Relaxed structures: SrMg2YAu4

One point defect at a time was put into SrMg2YAu4: Mg vacancy; Au-on-Mg antisite. The perfect cell has 32 atoms. Its lattice was held, and the atoms relaxed.

SrMg2YAu4 (R-3m), relaxed in r2SCAN:
{"group": "R-3m", "cell": {"a": 4.678, "c": 28.841}, "sites": [["Au", "6c", 0, 0, 0.1148], ["Au", "6c", 0, 0, 0.3988], ["Mg", "6c", 0, 0, 0.2432], ["Sr", "3a", 0, 0, 0], ["Y", "3b", 0, 0, 0.5]]}

SrMg2YAu4 (R-3m), relaxed in PBEsol:
{"group": "R-3m", "cell": {"a": 4.667, "c": 28.1}, "sites": [["Au", "6c", 0, 0, 0.1159], ["Au", "6c", 0, 0, 0.3977], ["Mg", "6c", 0, 0, 0.2432], ["Sr", "3a", 0, 0, 0], ["Y", "3b", 0, 0, 0.5]]}

SrMg2YAu4 (R-3m), relaxed in r2SCAN+SOC:
{"group": "R-3m", "cell": {"a": 4.662, "c": 28.787}, "sites": [["Au", "6c", 0, 0, 0.1142], ["Au", "6c", 0, 0, 0.3992], ["Mg", "6c", 0, 0, 0.2432], ["Sr", "3a", 0, 0, 0], ["Y", "3b", 0, 0, 0.5]]}

A neutral Mg vacancy in SrMg2YAu4 (R-3m), 32-atom cell, relaxed in r2SCAN (doubtful: a reported test of magnetic order or of stability may not show what is said of it):
{"group": "R3m", "cell": {"a": 9.357, "c": 28.841}, "sites": [["Au", "3a", 0, 0, 0.0999], ["Au", "3a", 0, 0, 0.3939], ["Au", "3a", 0, 0, 0.648], ["Au", "3a", 0, 0, 0.8959], ["Au", "9b", 0.0025, 0.5012, 0.61], ["Au", "9b", 0.0035, 0.5018, 0.8976], ["Au", "9b", 0.0063, 0.5032, 0.3744], ["Au", "9b", 0.1669, 0.3338, 0.4337], ["Mg", "3a", 0, 0, 0.7445], ["Mg", "9b", 0.0093, 0.5047, 0.7434], ["Mg", "9b", 0.0236, 0.5118, 0.2638], ["Sr", "3a", 0, 0, 0.505], ["Sr", "9b", 0.1673, 0.3346, 0.8317], ["Y", "3a", 0, 0, 0.9967], ["Y", "9b", 0.0385, 0.5192, 0.9984]]}

A neutral Mg vacancy in SrMg2YAu4 (R-3m), 32-atom cell, relaxed in PBEsol (doubtful: a reported test of magnetic order or of stability may not show what is said of it):
{"group": "R3m", "cell": {"a": 9.334, "c": 28.1}, "sites": [["Au", "3a", 0, 0, 0.1055], ["Au", "3a", 0, 0, 0.4002], ["Au", "3a", 0, 0, 0.6056], ["Au", "3a", 0, 0, 0.8538], ["Au", "9b", 0.1668, 0.3336, 0.7317], ["Au", "9b", 0.1679, 0.3357, 0.2223], ["Au", "9b", 0.1701, 0.3401, 0.9364], ["Au", "9b", 0.1708, 0.3416, 0.4588], ["Mg", "3a", 0, 0, 0.7545], ["Mg", "9b", 0.1709, 0.3419, 0.09], ["Mg", "9b", 0.1767, 0.3533, 0.5708], ["Sr", "3a", 0, 0, 0.9938], ["Sr", "9b", 0.0023, 0.5011, 0.0018], ["Y", "3a", 0, 0, 0.5035], ["Y", "9b", 0.1852, 0.3704, 0.8348]]}

A neutral Mg vacancy in SrMg2YAu4 (R-3m), 32-atom cell, relaxed in r2SCAN+SOC (doubtful: a reported test of magnetic order or of stability may not show what is said of it):
{"group": "R3m", "cell": {"a": 9.323, "c": 28.787}, "sites": [["Au", "3a", 0, 0, 0.1486], ["Au", "3a", 0, 0, 0.3962], ["Au", "3a", 0, 0, 0.599], ["Au", "3a", 0, 0, 0.8942], ["Au", "9b", 0.0024, 0.5012, 0.1092], ["Au", "9b", 0.0052, 0.5026, 0.3981], ["Au", "9b", 0.0065, 0.5033, 0.875], ["Au", "9b", 0.1668, 0.3335, 0.9334], ["Mg", "3a", 0, 0, 0.2447], ["Mg", "9b", 0.0089, 0.5044, 0.2435], ["Mg", "9b", 0.0243, 0.5121, 0.764], ["Sr", "3a", 0, 0, 0.0051], ["Sr", "9b", 0.1676, 0.3351, 0.3313], ["Y", "3a", 0, 0, 0.4966], ["Y", "9b", 0.0388, 0.5194, 0.4985]]}

A neutral Au-on-Mg antisite in SrMg2YAu4 (R-3m), 32-atom cell, relaxed in r2SCAN (doubtful: a reported test of magnetic order or of stability may not show what is said of it):
{"group": "R3m", "cell": {"a": 9.357, "c": 28.841}, "sites": [["Au", "3a", 0, 0, 0.1004], ["Au", "3a", 0, 0, 0.2584], ["Au", "3a", 0, 0, 0.394], ["Au", "3a", 0, 0, 0.6484], ["Au", "3a", 0, 0, 0.8956], ["Au", "9b", 0.0079, 0.504, 0.3753], ["Au", "9b", 0.015, 0.5075, 0.6118], ["Au", "9b", 0.1671, 0.3343, 0.4332], ["Au", "9b", 0.1693, 0.3386, 0.2294], ["Mg", "3a", 0, 0, 0.7444], ["Mg", "9b", 0.0093, 0.5047, 0.7432], ["Mg", "9b", 0.0252, 0.5126, 0.2633], ["Sr", "3a", 0, 0, 0.5035], ["Sr", "9b", 0.1671, 0.3341, 0.8321], ["Y", "3a", 0, 0, 0.9975], ["Y", "9b", 0.0402, 0.5201, 0.9977]]}

A neutral Au-on-Mg antisite in SrMg2YAu4 (R-3m), 32-atom cell, relaxed in PBEsol (doubtful: a reported test of magnetic order or of stability may not show what is said of it):
{"group": "R3m", "cell": {"a": 9.334, "c": 28.1}, "sites": [["Au", "3a", 0, 0, 0.1059], ["Au", "3a", 0, 0, 0.241], ["Au", "3a", 0, 0, 0.3993], ["Au", "3a", 0, 0, 0.6052], ["Au", "3a", 0, 0, 0.8544], ["Au", "9b", 0.0005, 0.5002, 0.399], ["Au", "9b", 0.0026, 0.5013, 0.6045], ["Au", "9b", 0.1712, 0.3424, 0.4581], ["Au", "9b", 0.1733, 0.3467, 0.2206], ["Mg", "3a", 0, 0, 0.7551], ["Mg", "9b", 0.1708, 0.3417, 0.09], ["Mg", "9b", 0.1769, 0.3539, 0.5715], ["Sr", "3a", 0, 0, 0.9956], ["Sr", "9b", 0.0018, 0.5009, 0.0014], ["Y", "3a", 0, 0, 0.5023], ["Y", "9b", 0.1855, 0.3711, 0.8354]]}

A neutral Au-on-Mg antisite in SrMg2YAu4 (R-3m), 32-atom cell, relaxed in r2SCAN+SOC (doubtful: a reported test of magnetic order or of stability may not show what is said of it):
{"group": "R3m", "cell": {"a": 9.323, "c": 28.787}, "sites": [["Au", "3a", 0, 0, 0.1489], ["Au", "3a", 0, 0, 0.3962], ["Au", "3a", 0, 0, 0.5997], ["Au", "3a", 0, 0, 0.7581], ["Au", "3a", 0, 0, 0.8944], ["Au", "9b", 0.0078, 0.5039, 0.8759], ["Au", "9b", 0.0136, 0.5068, 0.1109], ["Au", "9b", 0.1671, 0.3341, 0.9328], ["Au", "9b", 0.1685, 0.337, 0.7299], ["Mg", "3a", 0, 0, 0.2445], ["Mg", "9b", 0.009, 0.5045, 0.2433], ["Mg", "9b", 0.0255, 0.5127, 0.7634], ["Sr", "3a", 0, 0, 0.0038], ["Sr", "9b", 0.1671, 0.3342, 0.3317], ["Y", "3a", 0, 0, 0.4973], ["Y", "9b", 0.0401, 0.52, 0.4978]]}
